Computed properties of Pd12CoSn3 (P4/mmm)

This crystal was modelled from Pd12NiSn3 (P4/mmm) by replacing Ni by Co.

How was it computed?
PBEsol: plane-wave DFT (VASP), gave the structure
MACE-MPA-0: machine-learned potential, relaxed for itself
r2SCAN: meta-GGA DFT (VASP), at the PBEsol geometry

Computing times, on virtual CPUs of a shared AMD EPYC server
Method | k-points | One run
PBEsol (VASP) | 7×7×2 | 3.8 min on 16 CPUs
r2SCAN (VASP) | 7×7×2 | 9.5 min on 16 CPUs
MACE-MPA-0 | n/a | under 1 s on 1 CPU
One run is the wall time to compute the 16-atom cell from scratch, at fixed geometry with those k-points, plus any analysis of its bands, orbitals and charges, which differs between methods.

The density of states is a broadened average over interpolated bands, and can be 20% or more from the value at the Fermi level itself. The spins were started parallel, and another order may lie lower.

Where are the atoms?
data_Pd12CoSn3
_symmetry_space_group_name_H-M 'P4/mmm'
_symmetry_Int_Tables_number 123
_cell_length_a 3.942
_cell_length_b 3.942
_cell_length_c 15.671
_cell_angle_alpha 90
_cell_angle_beta 90
_cell_angle_gamma 90
loop_
_atom_site_label
_atom_site_fract_x
_atom_site_fract_y
_atom_site_fract_z
Co1 0 0 0
Pd1 0.5 0.5 0
Pd2 0.5 0.5 0.5
Pd3 0.5 0.5 0.2447
Pd4 0 0.5 0.1162
Pd5 0 0.5 0.3719
Sn1 0 0 0.5
Sn2 0 0 0.2432

What does the calculation predict?
Formation energy (eV/atom): PBEsol gives −0.370, MACE-MPA-0 gives −0.362
Spin moment per atom (μB): PBEsol gives 0.21, r2SCAN gives 0.21
Volume per atom (Å³): PBEsol gives 15.22, MACE-MPA-0 gives 16.15
Bulk modulus (GPa): MACE-MPA-0 gives 148
Density of states within 0.4 eV of E_F (states/eV per atom): PBEsol gives 0.74, r2SCAN gives 0.55

It has no band gap in PBEsol, and the states at the Fermi level are mainly Pd d and Co d.

What is known of its stability?
At 0 K, MACE-MPA-0 finds no imaginary vibration in a supercell of 64 atoms.